Computed properties of Ba2Mn2Sb3Bi (Immm)

The starting structure is that of BaMnSb2 (I4/mmm), with 1/4 of the Sb replaced by Bi in one ordered arrangement.

How was it computed?
The geometry is from PBE (VASP, 500 eV cutoff) under symmetry constraints. Values from the machine-learned potential PET-OMat-S follow a separate relaxation.

Computing times, on virtual CPUs of a shared server
Method | k-points | One run
PBE (VASP) | 6×6×6 | 4.2 min on 8 CPUs
PET-OMat-S | n/a | under 1 s on 1 CPU
One run is the wall time to compute the 8-atom cell from scratch, at fixed geometry with those k-points, plus any analysis of its bands, orbitals and charges, which differs between methods.

A machine-learned potential finds that this structure, once disturbed, distorts and gains at least 5 meV per atom. The formation energy's elemental references include antiferromagnetic fcc Mn. Bulk Ba2Mn2Sb3Bi was computed with one antiparallel order, which can lower its symmetry. At its relaxed geometry under PBE, the parallel order ends about 345 meV per magnetic atom higher, and no other order was tried.

Where are the atoms?
Orthorhombic, Immm (No. 71), with a = 4.489 Å, b = 4.561 Å, c = 24.475 Å
Mn 4j (0, 1/2, 0.2493)
Sb 4i (0, 0, 0.1864), 2d (0, 1/2, 0)
Ba 4i (0, 0, 0.3837)
Bi 2b (1/2, 0, 0)

What is known of its stability?
At 0 K, PET-OMat-S finds it unstable, with imaginary vibration at the zone centre (down to 74i cm⁻¹).

What does the calculation predict?
Formation energy (eV/atom): PBE gives −0.531, PET-OMat-S gives −0.446
Volume per atom (Å³): PBE gives 31.32, PET-OMat-S gives 31.39

It has no band gap in PBE.